Relaxed structures: MgCdTe2

In MgCdTe2, every Cd atom was replaced by Zn or Hg. Each began in the structure of MgCdTe2, and the atoms and the lattice relaxed within its symmetry.

MgCdTe2 (R3m), relaxed in r2SCAN (VASP):
{"group": "R3m", "cell": {"a": 4.607, "c": 22.501}, "sites": [["Cd", "3a", 0, 0, 0.4986], ["Mg", "3a", 0, 0, 0.0001], ["Te", "3a", 0, 0, 0.3724], ["Te", "3a", 0, 0, 0.8757]]}

MgCdTe2 (R3m), relaxed in MS0 (VASP):
{"group": "R3m", "cell": {"a": 4.605, "c": 22.468}, "sites": [["Cd", "3a", 0, 0, 0.4989], ["Mg", "3a", 0, 0, 0.9999], ["Te", "3a", 0, 0, 0.373], ["Te", "3a", 0, 0, 0.875]]}

MgCdTe2 (R3m), relaxed in revM06 (VASP):
{"group": "R3m", "cell": {"a": 4.583, "c": 22.461}, "sites": [["Cd", "3a", 0, 0, 0.4984], ["Mg", "3a", 0, 0, 0], ["Te", "3a", 0, 0, 0.372], ["Te", "3a", 0, 0, 0.8764]]}

MgZnTe2 (R3m), relaxed in r2SCAN (VASP):
{"group": "R3m", "cell": {"a": 4.435, "c": 21.904}, "sites": [["Mg", "3a", 0, 0, 0.0012], ["Te", "3a", 0, 0, 0.1291], ["Te", "3a", 0, 0, 0.6219], ["Zn", "3a", 0, 0, 0.5009]]}

MgZnTe2 (R3m), relaxed in MS0 (VASP):
{"group": "R3m", "cell": {"a": 4.437, "c": 21.908}, "sites": [["Mg", "3a", 0, 0, 0.0014], ["Te", "3a", 0, 0, 0.1296], ["Te", "3a", 0, 0, 0.6215], ["Zn", "3a", 0, 0, 0.5007]]}

MgZnTe2 (R3m), relaxed in HSE06 (VASP):
{"group": "R3m", "cell": {"a": 4.447, "c": 21.936}, "sites": [["Mg", "3a", 0, 0, 0.9987], ["Te", "3a", 0, 0, 0.3778], ["Te", "3a", 0, 0, 0.8711], ["Zn", "3a", 0, 0, 0.4992]]}

MgZnTe2 (R3m), relaxed in revM06 (VASP):
{"group": "R3m", "cell": {"a": 4.425, "c": 21.862}, "sites": [["Mg", "3a", 0, 0, 0.9988], ["Te", "3a", 0, 0, 0.3773], ["Te", "3a", 0, 0, 0.8715], ["Zn", "3a", 0, 0, 0.4992]]}

MgHgTe2 (R3m), relaxed in r2SCAN (VASP):
{"group": "R3m", "cell": {"a": 4.624, "c": 22.431}, "sites": [["Hg", "3a", 0, 0, 0.4989], ["Mg", "3a", 0, 0, 0.0007], ["Te", "3a", 0, 0, 0.3716], ["Te", "3a", 0, 0, 0.8756]]}

MgHgTe2 (R3m), relaxed in MS0 (VASP):
{"group": "R3m", "cell": {"a": 4.603, "c": 22.289}, "sites": [["Hg", "3a", 0, 0, 0.4994], ["Mg", "3a", 0, 0, 0.0004], ["Te", "3a", 0, 0, 0.3729], ["Te", "3a", 0, 0, 0.8741]]}

MgHgTe2 (R3m), relaxed in HSE06 (VASP):
{"group": "R3m", "cell": {"a": 4.618, "c": 22.434}, "sites": [["Hg", "3a", 0, 0, 0.4989], ["Mg", "3a", 0, 0, 0.0005], ["Te", "3a", 0, 0, 0.372], ["Te", "3a", 0, 0, 0.8754]]}

MgHgTe2 (R3m), relaxed in revM06 (VASP):
{"group": "R3m", "cell": {"a": 4.597, "c": 22.405}, "sites": [["Hg", "3a", 0, 0, 0.4986], ["Mg", "3a", 0, 0, 0.0006], ["Te", "3a", 0, 0, 0.3714], ["Te", "3a", 0, 0, 0.8762]]}

MgHgTe2 (R3m), held on the lattice of MgCdTe2, relaxed in r2SCAN (VASP):
{"group": "R3m", "cell": {"a": 4.607, "c": 22.503}, "sites": [["Hg", "3a", 0, 0, 0.4986], ["Mg", "3a", 0, 0, 0.0005], ["Te", "3a", 0, 0, 0.3718], ["Te", "3a", 0, 0, 0.8758]]}

MgHgTe2 (R3m), held on the lattice of MgCdTe2, relaxed in PBEsol (VASP):
{"group": "R3m", "cell": {"a": 4.578, "c": 22.345}, "sites": [["Hg", "3a", 0, 0, 0.4989], ["Mg", "3a", 0, 0, 0.0004], ["Te", "3a", 0, 0, 0.3724], ["Te", "3a", 0, 0, 0.8752]]}

MgHgTe2 (R3m), held on the lattice of MgCdTe2, relaxed in MS0 (VASP):
{"group": "R3m", "cell": {"a": 4.605, "c": 22.464}, "sites": [["Hg", "3a", 0, 0, 0.4992], ["Mg", "3a", 0, 0, 0.0002], ["Te", "3a", 0, 0, 0.3732], ["Te", "3a", 0, 0, 0.8742]]}

MgHgTe2 (R3m), held on the lattice of MgCdTe2, relaxed in HSE06 (VASP):
{"group": "R3m", "cell": {"a": 4.608, "c": 22.51}, "sites": [["Hg", "3a", 0, 0, 0.4987], ["Mg", "3a", 0, 0, 0.0003], ["Te", "3a", 0, 0, 0.3722], ["Te", "3a", 0, 0, 0.8755]]}

MgHgTe2 (R3m), held on the lattice of MgCdTe2, relaxed in revM06 (VASP):
{"group": "R3m", "cell": {"a": 4.583, "c": 22.462}, "sites": [["Hg", "3a", 0, 0, 0.4983], ["Mg", "3a", 0, 0, 0.0004], ["Te", "3a", 0, 0, 0.3716], ["Te", "3a", 0, 0, 0.8764]]}
